Relaxed structures from a DFT study of Cu on Y's site in Y2O3 (Ia-3)

They can include metastable forms and reference structures, such as a clean host or a free molecule. Learned potentials proposed many of the starting structures, and made any amorphous part.

A periodic cell (CuO48Y31, charge +2, atomic moments summing to 1.9 μB), relaxed in r2SCAN:
80
Lattice="0 0 -10.6087 0 10.6087 0 10.6087 0 0" pbc="T T T"
Y 5.303 0.026 -10.598
Y 2.651 2.985 -10.598
Y 7.962 7.631 -10.603
O 6.779 3.928 -9.567
O 3.772 1.333 -9.51
O 1.483 6.823 -9.509
O 9.234 9.238 -9.543
O 9.532 1.527 -9.264
O 1.033 3.868 -9.255
O 6.317 6.833 -9.237
O 4.173 9.193 -9.176
O 6.686 1.04 -9.112
O 3.915 4.258 -9.121
O 9.217 6.347 -9.086
O 1.308 10.129 -8.478
Y 5.285 2.638 -8.312
Y 10.543 7.884 -8.215
Y 8.317 0.001 -7.954
Y 2.313 5.306 -7.956
Y 7.572 5.303 -7.957
Cu 3.417 10.607 -7.957
Y 10.539 2.726 -7.697
Y 5.281 7.968 -7.601
O 1.283 0.493 -7.418
O 9.217 4.265 -6.823
O 3.915 6.349 -6.788
O 6.685 9.564 -6.803
O 4.176 1.415 -6.738
O 6.316 3.777 -6.676
O 1.033 6.742 -6.656
O 9.532 9.08 -6.649
O 9.229 1.372 -6.364
O 1.483 3.785 -6.407
O 3.773 9.275 -6.4
O 6.779 6.68 -6.348
Y 2.74 2.338 -5.267
Y 7.96 2.98 -5.311
Y 0.009 5.272 -5.279
Y 5.313 5.314 -5.301
Y 2.649 7.624 -5.314
Y 7.936 8.269 -5.288
Y 10.571 10.515 -5.257
Y 5.305 10.584 -5.316
O 6.809 1.365 -4.282
O 3.808 3.914 -4.27
O 9.145 6.674 -4.253
O 1.493 9.217 -4.213
O 1.073 1.482 -4.051
O 9.56 3.796 -3.937
O 4.261 6.807 -3.929
O 6.346 9.118 -3.926
O 3.95 1.049 -3.811
O 6.692 4.256 -3.817
O 1.386 6.337 -3.804
O 9.245 9.557 -3.796
Y 5.33 2.654 -2.987
Y 0.015 7.934 -2.958
Y 2.336 0.002 -2.651
Y 3.008 5.303 -2.653
Y 8.299 5.306 -2.652
Y 7.603 10.607 -2.651
Y 0.018 2.676 -2.344
Y 5.334 7.954 -2.319
O 9.246 1.051 -1.507
O 1.386 4.274 -1.498
O 6.693 6.352 -1.484
O 3.95 9.558 -1.495
O 6.346 1.491 -1.379
O 4.262 3.803 -1.374
O 9.56 6.812 -1.365
O 1.075 9.125 -1.251
O 1.493 1.392 -1.087
O 9.143 3.933 -1.051
O 3.809 6.693 -1.037
O 6.808 9.244 -1.018
Y 10.571 0.093 -0.047
Y 7.936 2.338 -0.014
Y 0.007 5.335 -0.024
Y 5.312 5.295 0
Y 2.741 8.268 -0.039

A periodic cell (CuO48Y31, charge +4, atomic moments summing to 1.8 μB), relaxed in r2SCAN:
80
Lattice="0 0 -10.6087 0 10.6087 0 10.6087 0 0" pbc="T T T"
O 3.788 1.238 -9.56
O 6.792 3.936 -9.58
O 9.251 9.236 -9.58
O 1.478 6.769 -9.549
O 9.567 1.511 -9.263
O 1.05 3.826 -9.256
O 6.287 6.881 -9.258
O 6.694 1.033 -9.153
O 1.723 9.952 -9.198
O 3.928 4.219 -9.138
O 9.217 6.367 -9.097
Y 5.314 2.64 -8.346
Y 10.592 7.918 -8.269
Cu 2.788 0.522 -8.114
Y 2.312 5.288 -7.976
Y 7.635 5.255 -7.981
Y 8.337 10.597 -7.992
Y 10.597 2.656 -7.657
O 3.48 9.287 -7.575
Y 5.449 7.81 -7.528
O 1.417 0.925 -6.904
O 4.024 1.366 -6.906
O 9.214 4.228 -6.838
O 3.935 6.346 -6.794
O 6.673 9.538 -6.842
O 6.307 3.716 -6.69
O 1.024 6.735 -6.684
O 9.558 9.086 -6.692
O 9.174 1.348 -6.37
O 1.484 3.879 -6.388
O 6.813 6.627 -6.352
O 3.847 9.166 -6.226
Y 5.425 0.076 -5.333
Y 2.626 2.29 -5.327
Y 7.989 2.979 -5.322
Y 5.297 5.239 -5.29
Y 10.573 5.257 -5.324
Y 2.57 7.465 -5.256
Y 7.987 8.28 -5.299
Y 0.016 10.544 -5.326
O 6.827 1.37 -4.29
O 3.796 3.89 -4.277
O 9.118 6.668 -4.269
O 1.535 9.175 -4.272
O 1.064 1.453 -3.978
O 6.322 9.156 -3.971
O 3.968 1.016 -3.895
O 9.56 3.798 -3.947
O 4.26 6.771 -3.924
O 6.682 4.239 -3.828
O 1.364 6.292 -3.801
O 9.248 9.544 -3.836
Y 5.308 2.666 -3.022
Y 10.588 7.926 -2.998
Y 7.67 0 -2.684
Y 8.286 5.299 -2.661
Y 2.353 10.603 -2.695
Y 3.013 5.279 -2.638
Y 0.016 2.671 -2.364
Y 5.31 7.957 -2.313
O 9.261 1.065 -1.515
O 1.393 4.259 -1.484
O 6.682 6.376 -1.494
O 6.375 1.51 -1.413
O 4.266 3.788 -1.382
O 9.565 6.804 -1.38
O 1.042 9.109 -1.384
O 3.944 9.565 -1.365
O 1.532 1.391 -1.123
O 9.143 3.941 -1.06
O 6.819 9.268 -1.054
O 3.795 6.712 -1.032
Y 5.414 0.12 -0.121
Y 2.555 8.305 -0.101
Y 0.026 0.08 -0.037
Y 7.997 2.35 -0.021
Y 2.634 2.993 -0.025
Y 5.303 5.302 -0.027
Y 10.604 5.319 -0.016
Y 7.988 7.642 -0.018

A periodic cell (CuO48Y31, charge -4), relaxed in r2SCAN:
80
Lattice="0 0 -10.6087 0 10.6087 0 10.6087 0 0" pbc="T T T"
Y 5.249 5.289 -10.589
Y 7.934 7.62 -10.582
Y 5.323 10.568 -10.577
Y 0.117 0.102 -10.51
Y 2.518 2.864 -10.456
Y 2.675 8.356 -10.534
O 4.206 1.64 -10.017
O 6.777 3.92 -9.574
O 1.498 6.69 -9.582
O 9.098 9.24 -9.546
O 4.435 8.938 -9.365
O 9.442 1.538 -9.225
O 0.899 3.991 -9.199
O 6.371 6.758 -9.207
O 6.704 1 -9.09
O 3.874 4.297 -9.094
O 9.219 6.357 -9.131
O 1.333 9.427 -9.1
Cu 1.955 0.773 -8.6
Y 5.24 2.585 -8.343
Y -0.001 7.963 -8.291
Y 8.309 0.004 -7.955
Y 2.267 5.308 -7.962
Y 7.602 5.293 -7.961
Y 0.116 2.56 -7.677
Y 5.255 8.008 -7.584
O 9.235 4.286 -6.79
O 3.904 6.311 -6.795
O 6.717 9.563 -6.8
O 6.377 3.844 -6.71
O 1.024 6.787 -6.664
O 9.556 9.093 -6.655
O 1.344 0.997 -6.608
O 4.458 1.659 -6.54
O 9.107 1.368 -6.341
O 1.508 3.919 -6.331
O 6.786 6.678 -6.327
O 4.004 9.054 -6.079
Y 5.291 0.01 -5.354
Y 2.687 2.237 -5.377
Y 7.954 2.995 -5.345
Y 0.001 5.274 -5.315
Y 5.277 5.262 -5.328
Y 2.669 7.594 -5.285
Y 7.942 8.294 -5.295
Y 0.009 10.6 -5.29
O 6.843 1.378 -4.25
O 3.793 3.908 -4.261
O 9.113 6.672 -4.261
O 1.479 9.196 -4.248
O 1.022 1.485 -3.914
O 9.544 3.812 -3.936
O 4.271 6.739 -3.899
O 6.378 9.101 -3.907
O 3.933 1.026 -3.796
O 6.678 4.258 -3.826
O 1.362 6.322 -3.779
O 9.235 9.531 -3.782
Y 5.294 2.632 -2.983
Y 0.013 7.962 -2.972
Y 8.279 5.307 -2.657
Y 2.31 10.601 -2.667
Y 3.005 5.265 -2.616
Y 7.634 10.605 -2.645
Y 10.605 2.65 -2.323
Y 5.291 7.952 -2.308
O 9.25 1.066 -1.489
O 1.351 4.263 -1.48
O 6.666 6.339 -1.486
O 3.934 9.556 -1.526
O 6.408 1.466 -1.427
O 4.322 3.873 -1.43
O 9.521 6.83 -1.392
O 1.054 9.141 -1.375
O 1.492 1.408 -1.198
O 9.082 3.95 -1.056
O 6.832 9.201 -1.08
O 3.786 6.688 -1.037
Y 7.923 2.306 -0.009
Y 10.604 5.35 -0.023

A periodic cell (CuO48Y31, charge -3, atomic moments summing to 0.6 μB), relaxed in r2SCAN:
80
Lattice="0 0 -10.6087 0 10.6087 0 10.6087 0 0" pbc="T T T"
Y 2.673 2.961 -10.607
Y 5.327 5.323 -10.592
Y 2.708 8.286 -10.605
Y 5.255 10.577 -10.524
O 3.958 1.509 -9.739
O 6.801 3.92 -9.573
O 1.515 6.641 -9.57
O 9.081 9.207 -9.48
O 4.386 8.91 -9.362
O 9.565 1.491 -9.262
O 1.311 9.417 -9.291
O 1.058 3.798 -9.224
O 6.408 6.783 -9.237
O 6.71 1.032 -9.092
O 3.928 4.298 -9.116
O 9.262 6.329 -9.137
Y 5.264 2.601 -8.308
Y 10.605 7.924 -8.301
Cu 1.629 0.018 -8.022
Y 8.326 0.012 -7.955
Y 2.321 5.302 -7.952
Y 7.604 5.327 -7.976
Y 10.605 2.684 -7.63
Y 5.266 8.022 -7.599
O 9.254 4.292 -6.799
O 3.922 6.32 -6.796
O 6.72 9.597 -6.804
O 1.39 1.201 -6.707
O 6.404 3.864 -6.699
O 1.042 6.798 -6.679
O 9.584 9.103 -6.683
O 4.451 1.714 -6.503
O 9.129 1.404 -6.363
O 1.504 3.963 -6.325
O 6.8 6.7 -6.348
O 3.995 9.095 -6.108
Y 0.028 0.014 -5.317
Y 5.299 0.028 -5.341
Y 2.727 2.322 -5.316
Y 7.95 2.995 -5.307
Y 0.015 5.333 -5.284
Y 5.314 5.304 -5.318
Y 2.667 7.632 -5.288
Y 7.946 8.327 -5.315
O 9.099 6.701 -4.259
O 1.469 9.24 -4.267
O 6.856 1.377 -4.224
O 3.831 3.943 -4.237
O 1.06 1.502 -3.921
O 9.577 3.821 -3.935
O 4.269 6.771 -3.916
O 6.383 9.107 -3.902
O 9.231 9.63 -3.929
O 3.944 1.058 -3.771
O 6.695 4.262 -3.816
O 1.362 6.355 -3.777
Y 5.346 2.626 -2.976
Y 10.525 8.04 -2.94
Y 8.316 5.294 -2.652
Y 2.323 10.604 -2.657
Y 3.01 5.31 -2.648
Y 7.66 10.522 -2.579
Y 0.011 2.646 -2.314
Y 5.306 7.968 -2.311
O 9.217 1.13 -1.531
O 1.392 4.244 -1.509
O 6.706 6.345 -1.512
O 3.932 9.566 -1.522
O 6.368 1.462 -1.369
O 4.284 3.823 -1.385
O 9.624 6.68 -1.393
O 1.139 9.088 -1.431
O 1.465 1.355 -1.063
O 3.832 6.661 -1.055
O 9.116 3.92 -1.037
O 6.708 9.205 -1.007
Y 8.022 7.663 -0.085
Y 10.499 10.49 -0.145
Y 7.942 2.301 -0.002
Y 0.026 5.274 -0.004

A periodic cell (CuO48Y31, charge -1, atomic moments summing to 1 μB), relaxed in r2SCAN:
80
Lattice="0 0 -10.6087 0 10.6087 0 10.6087 0 0" pbc="T T T"
Y 0.006 0.021 -10.593
Y 7.936 2.3 -10.602
Y 5.289 5.316 -10.6
Y 10.594 5.29 -10.608
Y 2.624 8.322 -10.58
Y 5.25 0.019 -10.53
O 3.963 1.543 -9.761
O 6.797 3.945 -9.576
O 1.469 6.681 -9.562
O 9.109 9.231 -9.565
O 9.567 1.496 -9.225
O 1.029 3.806 -9.228
O 6.316 6.844 -9.225
O 6.709 1.03 -9.091
O 3.909 4.315 -9.109
O 9.217 6.351 -9.121
O 4.097 9.157 -9.106
O 1.337 9.582 -9.096
Y 5.266 2.624 -8.313
Y 10.592 7.95 -8.295
Y 2.29 5.298 -7.958
Y 7.603 5.308 -7.952
Y 8.312 10.601 -7.949
Cu 2.705 10.097 -7.81
Y 0.063 2.583 -7.614
Y 5.263 7.992 -7.587
O 1.485 0.855 -6.834
O 9.262 4.233 -6.832
O 3.903 6.357 -6.789
O 6.684 9.566 -6.799
O 6.392 3.859 -6.698
O 1.027 6.782 -6.677
O 9.552 9.086 -6.673
O 4.447 1.688 -6.533
O 1.506 3.872 -6.356
O 9.162 1.362 -6.343
O 6.773 6.695 -6.34
O 3.775 9.264 -6.305
Y 5.288 0.037 -5.352
Y 2.701 2.244 -5.352
Y 7.954 2.986 -5.329
Y 0 5.273 -5.312
Y 5.29 5.279 -5.318
Y 2.645 7.611 -5.295
Y 7.935 8.3 -5.29
Y 0.04 10.568 -5.316
O 6.816 1.379 -4.252
O 3.793 3.916 -4.257
O 9.11 6.663 -4.27
O 1.489 9.204 -4.225
O 1.036 1.468 -3.941
O 9.553 3.8 -3.937
O 4.257 6.797 -3.924
O 6.335 9.119 -3.92
O 3.925 1.018 -3.78
O 6.675 4.254 -3.821
O 1.367 6.334 -3.821
O 9.228 9.549 -3.802
Y 5.298 2.642 -2.992
Y 10.598 7.943 -2.99
Y 2.998 5.306 -2.655
Y 8.286 5.293 -2.657
Y 2.303 10.606 -2.636
Y 7.592 10.603 -2.64
Y 10.603 2.639 -2.321
Y 5.286 7.974 -2.297
O 9.224 1.038 -1.485
O 1.356 4.274 -1.517
O 6.672 6.35 -1.498
O 6.343 1.481 -1.369
O 4.267 3.851 -1.398
O 9.551 6.785 -1.379
O 1.018 9.114 -1.359
O 3.906 9.561 -1.447
O 1.476 1.388 -1.055
O 9.104 3.916 -1.05
O 3.793 6.701 -1.028
O 6.779 9.223 -1.03
Y 2.665 3.007 -0.007
Y 7.942 7.618 -0.002

A periodic cell (CuO48Y31, charge +1, atomic moments summing to 1 μB), relaxed in r2SCAN:
80
Lattice="0 0 -10.6087 0 10.6087 0 10.6087 0 0" pbc="T T T"
Y 5.31 0.014 -10.606
Y 10.588 0.084 -10.591
Y 2.663 2.969 -10.585
Y 5.312 5.302 -10.605
Y 7.963 7.623 -10.603
O 6.785 3.935 -9.568
O 9.149 9.236 -9.574
O 3.827 1.341 -9.52
O 1.491 6.81 -9.519
O 9.5 1.55 -9.261
O 1.036 3.846 -9.248
O 6.335 6.815 -9.234
O 4.207 9.142 -9.208
O 6.685 1.04 -9.112
O 3.915 4.267 -9.119
O 9.235 6.362 -9.091
O 1.073 10.126 -8.537
Y 5.292 2.649 -8.309
Y 10.574 7.963 -8.23
Y 8.312 0 -7.955
Y 2.301 5.305 -7.956
Y 7.604 5.304 -7.957
Cu 3.685 10.608 -7.956
Y 10.571 2.647 -7.683
Y 5.291 7.958 -7.603
O 1.063 0.484 -7.375
O 9.234 4.249 -6.82
O 3.914 6.341 -6.791
O 6.684 9.567 -6.801
O 4.205 1.465 -6.704
O 6.335 3.793 -6.678
O 1.036 6.764 -6.664
O 9.501 9.057 -6.651
O 1.49 3.798 -6.396
O 3.827 9.267 -6.39
O 9.149 1.374 -6.336
O 6.785 6.673 -6.345
Y 2.739 2.327 -5.279
Y 7.963 2.987 -5.309
Y 0.01 5.275 -5.297
Y 5.311 5.306 -5.307
Y 2.662 7.64 -5.326
Y 7.936 8.271 -5.285
Y 10.587 10.523 -5.32
Y 5.31 10.595 -5.306
O 6.805 1.375 -4.263
O 3.804 3.912 -4.266
O 9.145 6.671 -4.254
O 1.495 9.216 -4.22
O 1.062 1.482 -4.053
O 9.568 3.804 -3.931
O 4.264 6.803 -3.934
O 6.347 9.122 -3.922
O 3.94 1.049 -3.797
O 6.686 4.263 -3.809
O 1.391 6.339 -3.813
O 9.248 9.552 -3.808
Y 5.327 2.652 -2.984
Y 0.016 7.943 -2.967
Y 2.318 0 -2.651
Y 7.622 0.001 -2.652
Y 3.005 5.305 -2.651
Y 8.306 5.304 -2.651
Y 0.015 2.665 -2.335
Y 5.327 7.957 -2.321
O 9.248 1.056 -1.494
O 1.391 4.269 -1.491
O 6.686 6.346 -1.495
O 3.941 9.56 -1.506
O 6.346 1.487 -1.382
O 4.263 3.805 -1.369
O 9.567 6.806 -1.371
O 1.063 9.126 -1.249
O 1.495 1.393 -1.081
O 9.145 3.937 -1.048
O 3.806 6.697 -1.036
O 6.806 9.234 -1.042
Y 7.935 2.337 -0.018
Y 0.009 5.335 -0.007
Y 2.74 8.282 -0.025

A periodic cell (CuO48Y31, charge +3, atomic moments summing to 0.9 μB), relaxed in r2SCAN:
80
Lattice="0 0 -10.6087 0 10.6087 0 10.6087 0 0" pbc="T T T"
Y 2.643 2.973 -10.589
O 6.78 3.928 -9.56
O 1.479 6.833 -9.501
O 9.239 9.227 -9.545
O 3.786 1.239 -9.385
O 9.528 1.53 -9.281
O 1.051 3.874 -9.26
O 6.312 6.839 -9.248
O 4.121 9.218 -9.151
O 6.684 1.035 -9.113
O 3.924 4.23 -9.12
O 9.213 6.331 -9.096
O 1.081 10.159 -8.467
Y 5.321 2.664 -8.301
Y 10.522 7.856 -8.195
Y 8.323 0.001 -7.954
Y 2.326 5.304 -7.956
Y 7.583 5.302 -7.957
Cu 3.786 10.606 -7.956
Y 10.516 2.755 -7.721
Y 5.319 7.942 -7.61
O 1.074 0.451 -7.448
O 4.118 1.385 -6.762
O 9.213 4.28 -6.811
O 3.924 6.372 -6.789
O 6.684 9.569 -6.803
O 6.311 3.768 -6.663
O 1.05 6.737 -6.653
O 9.528 9.076 -6.633
O 3.785 9.367 -6.524
O 9.242 1.382 -6.363
O 1.478 3.772 -6.417
O 6.782 6.678 -6.355
Y 7.974 2.986 -5.303
Y 0.02 5.271 -5.278
Y 5.318 5.318 -5.293
Y 2.642 7.632 -5.323
Y 7.945 8.256 -5.281
Y 5.345 10.599 -5.284
Y 2.723 2.35 -5.248
Y 10.544 10.517 -5.222
O 6.816 1.368 -4.283
O 3.814 3.92 -4.269
O 9.158 6.67 -4.255
O 1.516 9.23 -4.234
O 1.078 1.482 -4.038
O 9.577 3.796 -3.931
O 4.261 6.824 -3.94
O 6.34 9.122 -3.929
O 3.96 1.05 -3.818
O 6.697 4.26 -3.816
O 1.414 6.348 -3.821
O 9.24 9.544 -3.773
Y 5.334 2.663 -2.983
Y 0.025 7.929 -2.965
Y 2.352 0.002 -2.651
Y 3.013 5.302 -2.652
Y 8.309 5.305 -2.651
Y 7.608 10.607 -2.651
Y 0.029 2.681 -2.338
Y 5.338 7.944 -2.32
O 9.24 1.066 -1.531
O 1.414 4.262 -1.481
O 6.697 6.346 -1.487
O 3.96 9.557 -1.486
O 6.34 1.486 -1.376
O 4.262 3.786 -1.362
O 9.577 6.812 -1.371
O 1.079 9.123 -1.265
O 1.513 1.376 -1.066
O 9.157 3.937 -1.049
O 3.814 6.688 -1.035
O 6.817 9.24 -1.019
Y 10.542 0.087 -0.082
Y 2.725 8.26 -0.053
Y 5.343 0.009 -0.021
Y 7.945 2.351 -0.02
Y 0.016 5.337 -0.024
Y 5.316 5.291 -0.009
Y 7.975 7.621 -0.002

A periodic cell (CuO48Y31, charge -1, atomic moments summing to 1 μB), relaxed in r2SCAN:
80
Lattice="0 0 -10.6087 0 10.6087 0 10.6087 0 0" pbc="T T T"
Y 7.984 2.269 -10.553
Y 2.624 2.95 -10.571
Y 0 5.294 -10.583
Y 5.309 5.295 -10.584
Y 7.991 7.635 -10.601
Y 5.306 10.598 -10.585
Cu 10.601 10.582 -10.582
O 1.495 6.692 -9.554
O 9.179 9.305 -9.629
O 3.822 1.376 -9.538
O 6.793 3.92 -9.539
O 1.049 3.825 -9.196
O 6.361 6.809 -9.216
O 4.25 9.12 -9.2
O 1.329 9.662 -9.219
O 6.658 1.017 -9.083
O 9.444 1.641 -9.086
O 3.919 4.254 -9.093
O 9.236 6.374 -9.097
Y 0.018 8.025 -8.353
Y 5.303 2.644 -8.277
Y 2.965 0.006 -7.97
Y 8.35 0.024 -7.977
Y 2.302 5.313 -7.935
Y 7.618 5.302 -7.94
Y 10.607 2.65 -7.577
Y 5.309 7.964 -7.597
O 1.383 1.035 -6.761
O 9.229 4.27 -6.759
O 3.934 6.343 -6.778
O 6.694 9.568 -6.783
O 4.256 1.485 -6.658
O 6.353 3.804 -6.656
O 1.038 6.816 -6.681
O 9.577 9.118 -6.693
O 9.124 1.37 -6.283
O 1.518 3.936 -6.305
O 6.797 6.677 -6.329
O 3.806 9.227 -6.338
Y 2.648 2.284 -5.262
Y 7.968 2.983 -5.269
Y 0.005 5.294 -5.28
Y 5.307 5.293 -5.278
Y 2.648 7.604 -5.29
Y 7.966 8.306 -5.3
Y 0.001 10.6 -5.28
Y 5.308 10.598 -5.28
O 9.1 6.654 -4.256
O 1.488 9.218 -4.28
O 6.808 1.362 -4.222
O 3.818 3.91 -4.229
O 1.037 1.471 -3.871
O 9.578 3.775 -3.88
O 4.262 6.785 -3.902
O 6.359 9.101 -3.902
O 3.92 1.021 -3.779
O 6.681 4.245 -3.78
O 1.385 6.322 -3.796
O 9.231 9.556 -3.802
Y 5.306 2.622 -2.964
Y 0.007 7.943 -2.985
Y 2.996 5.286 -2.62
Y 8.313 5.278 -2.626
Y 2.264 10.566 -2.583
Y 7.649 10.584 -2.592
Y 5.311 7.944 -2.281
Y 10.598 2.556 -2.206
O 1.375 4.217 -1.462
O 6.696 6.336 -1.469
O 1.164 8.953 -1.472
O 3.957 9.57 -1.478
O 6.363 1.467 -1.359
O 9.565 6.766 -1.365
O 9.285 0.918 -1.338
O 4.254 3.782 -1.343
O 9.12 3.895 -1.012
O 3.82 6.667 -1.022
O 6.795 9.213 -1.021
O 1.444 1.291 -0.943
Y 2.63 8.32 -0.01

A periodic cell (CuO48Y31, charge -1, atomic moments summing to 1 μB), relaxed in r2SCAN:
80
Lattice="0 0 -10.6087 0 10.6087 0 10.6087 0 0" pbc="T T T"
Y 2.593 2.956 -10.573
Y 5.292 5.297 -10.598
Y 10.593 5.312 -10.599
Y 5.288 10.607 -10.592
Cu 0.036 0.042 -10.364
O 6.778 3.924 -9.554
O 9.225 9.33 -9.636
O 3.803 1.381 -9.543
O 1.485 6.682 -9.548
O 9.527 1.541 -9.206
O 1.022 3.829 -9.205
O 6.344 6.816 -9.23
O 4.25 9.124 -9.207
O 1.371 9.605 -9.153
O 6.668 1.034 -9.099
O 3.899 4.253 -9.103
O 9.216 6.395 -9.105
Y 5.293 2.648 -8.292
Y 0.016 8.008 -8.336
Y 2.966 0.004 -7.961
Y 8.329 0.016 -7.988
Y 7.596 5.312 -7.958
Y 2.283 5.303 -7.937
Y 10.586 2.644 -7.61
Y 5.287 7.964 -7.605
O 1.353 1.039 -6.772
O 9.207 4.262 -6.792
O 3.908 6.343 -6.784
O 6.671 9.572 -6.802
O 4.236 1.498 -6.663
O 6.329 3.815 -6.67
O 1.022 6.807 -6.678
O 9.554 9.121 -6.698
O 9.093 1.381 -6.332
O 1.477 3.919 -6.323
O 6.772 6.678 -6.341
O 3.785 9.223 -6.342
Y 2.621 2.281 -5.266
Y 7.934 2.994 -5.283
Y 5.28 5.298 -5.286
Y 10.584 5.296 -5.295
Y 2.625 7.607 -5.288
Y 7.939 8.306 -5.312
Y 5.267 10.6 -5.287
Y 10.58 10.607 -5.283
O 6.758 1.374 -4.261
O 9.073 6.66 -4.269
O 1.459 9.232 -4.285
O 3.781 3.917 -4.241
O 1.013 1.476 -3.866
O 9.547 3.796 -3.903
O 4.238 6.788 -3.906
O 6.315 9.092 -3.933
O 3.879 1.019 -3.776
O 6.652 4.255 -3.788
O 1.353 6.323 -3.808
O 9.195 9.556 -3.819
Y 5.267 2.628 -2.979
Y 10.589 7.95 -2.992
Y 7.593 0.004 -2.632
Y 2.969 5.298 -2.625
Y 8.285 5.292 -2.634
Y 2.212 10.565 -2.562
Y 5.283 7.958 -2.289
Y 10.552 2.593 -2.236
O 9.111 1.122 -1.567
O 1.362 4.23 -1.46
O 6.678 6.358 -1.475
O 1.155 8.934 -1.473
O 3.927 9.582 -1.476
O 6.284 1.481 -1.364
O 4.221 3.79 -1.355
O 9.538 6.788 -1.376
O 9.093 3.948 -1
O 3.809 6.671 -1.026
O 6.78 9.228 -1.027
O 1.336 1.261 -0.857
Y 7.964 2.269 -0.001
Y 7.978 7.655 -0.005
Y 2.619 8.31 -0.006

A periodic cell (CuO48Y31, charge -2), relaxed in r2SCAN:
80
Lattice="0 0 -10.6087 0 10.6087 0 10.6087 0 0" pbc="T T T"
Cu 1.093 0.203 -10.354
O 3.829 1.373 -9.579
O 6.785 3.887 -9.602
O 1.486 6.66 -9.58
O 8.899 9.065 -9.389
O 1.057 3.81 -9.238
O 6.329 6.745 -9.249
O 4.276 9.097 -9.235
O 6.649 1 -9.141
O 9.408 1.643 -9.14
O 3.928 4.248 -9.129
O 9.227 6.261 -9.144
O 1.382 9.498 -9.06
Y 10.545 7.974 -8.355
Y 5.318 2.618 -8.337
Y 8.327 0.008 -8.021
Y 2.293 5.295 -7.975
Y 7.614 5.25 -7.993
Y 3.002 10.595 -7.977
Y 10.598 2.617 -7.645
Y 5.329 7.943 -7.634
O 1.391 1.023 -6.801
O 9.225 4.242 -6.799
O 3.935 6.325 -6.823
O 6.685 9.556 -6.806
O 4.264 1.474 -6.699
O 6.348 3.777 -6.696
O 1.029 6.781 -6.715
O 9.591 9.102 -6.662
O 1.509 3.918 -6.351
O 6.807 6.65 -6.374
O 3.819 9.201 -6.37
O 9.137 1.367 -6.301
Y 2.641 2.274 -5.313
Y 7.971 2.969 -5.302
Y 5.31 5.279 -5.325
Y 10.604 5.286 -5.333
Y 2.639 7.586 -5.343
Y 7.968 8.29 -5.332
Y 5.304 10.579 -5.324
Y 10.602 10.591 -5.311
O 6.769 1.356 -4.295
O 3.809 3.905 -4.281
O 9.1 6.648 -4.295
O 1.492 9.205 -4.335
O 4.259 6.774 -3.955
O 6.333 9.071 -3.966
O 1.051 1.466 -3.936
O 9.579 3.805 -3.941
O 1.382 6.311 -3.852
O 3.911 1.002 -3.834
O 6.678 4.234 -3.823
O 9.223 9.528 -3.825
Y 5.288 2.609 -3.017
Y 0.008 7.934 -3.011
Y 2.995 5.291 -2.669
Y 8.31 5.282 -2.664
Y 2.286 10.53 -2.652
Y 7.612 10.596 -2.666
Y 10.592 2.603 -2.313
Y 5.311 7.934 -2.329
O 9.082 1.218 -1.723
O 1.396 4.26 -1.498
O 6.668 6.304 -1.532
O 1.234 8.891 -1.523
O 3.967 9.547 -1.523
O 6.268 1.446 -1.405
O 4.254 3.79 -1.404
O 9.557 6.782 -1.404
O 1.541 1.391 -1.11
O 3.827 6.65 -1.057
O 6.798 9.191 -1.076
O 9.119 3.949 -1.042
Y 8.004 2.248 -0.051
Y 2.647 2.987 -0.004
Y 0.001 5.288 -0.023
Y 5.314 5.265 -0.028
Y 7.956 7.593 -0.007
Y 2.647 8.258 -0.022
Y 5.311 10.576 -0.021

A periodic cell (CuO48Y31, charge -2), relaxed in r2SCAN:
80
Lattice="0 0 -10.6087 0 10.6087 0 10.6087 0 0" pbc="T T T"
Y 2.63 2.979 -10.603
Y 7.948 7.602 -10.605
Cu 0.517 0.562 -10.061
O 3.836 1.384 -9.562
O 6.795 3.906 -9.586
O 1.485 6.693 -9.567
O 8.889 9.071 -9.376
O 9.556 1.528 -9.223
O 1.046 3.837 -9.225
O 6.323 6.763 -9.238
O 4.278 9.129 -9.22
O 6.691 1.044 -9.125
O 3.927 4.259 -9.111
O 9.228 6.285 -9.134
O 1.387 9.563 -9.092
Y 10.565 8.016 -8.353
Y 5.317 2.642 -8.317
Y 2.978 0.007 -7.981
Y 2.292 5.32 -7.969
Y 7.61 5.282 -7.981
Y 8.319 10.604 -7.995
Y 0.007 2.633 -7.627
Y 5.314 7.964 -7.625
O 1.384 1.048 -6.773
O 9.222 4.246 -6.804
O 3.927 6.347 -6.808
O 6.677 9.57 -6.794
O 4.259 1.5 -6.681
O 6.348 3.803 -6.683
O 1.024 6.797 -6.705
O 9.585 9.121 -6.65
O 1.499 3.928 -6.352
O 6.795 6.672 -6.363
O 3.805 9.223 -6.365
O 9.128 1.392 -6.333
Y 10.597 0.002 -5.293
Y 2.64 2.293 -5.291
Y 7.963 2.986 -5.295
Y 5.3 5.301 -5.311
Y 10.596 5.3 -5.326
Y 2.629 7.611 -5.331
Y 7.957 8.302 -5.318
Y 5.284 10.597 -5.311
O 6.762 1.373 -4.288
O 3.803 3.927 -4.263
O 9.087 6.655 -4.29
O 1.476 9.227 -4.33
O 6.321 9.087 -3.955
O 1.043 1.484 -3.917
O 9.572 3.817 -3.933
O 4.247 6.794 -3.939
O 3.906 1.025 -3.815
O 6.672 4.248 -3.816
O 1.372 6.322 -3.848
O 9.21 9.546 -3.818
Y 5.28 2.629 -2.999
Y 0.005 7.947 -3.011
Y 7.601 0.005 -2.664
Y 8.303 5.292 -2.654
Y 2.985 5.314 -2.647
Y 2.261 10.562 -2.599
Y 10.603 2.615 -2.289
Y 5.294 7.956 -2.309
O 9.066 1.238 -1.724
O 1.39 4.276 -1.48
O 6.656 6.32 -1.522
O 1.243 8.881 -1.548
O 3.963 9.584 -1.49
O 6.283 1.478 -1.382
O 4.245 3.806 -1.388
O 9.545 6.792 -1.4
O 6.792 9.211 -1.065
O 1.526 1.38 -1.049
O 9.12 3.961 -1.024
O 3.818 6.676 -1.041
Y 8.009 2.262 -0.047
Y 0.001 5.317 -0.013
Y 5.3 5.285 -0.013
Y 2.617 8.32 -0.008
Y 5.317 10.597 0.001
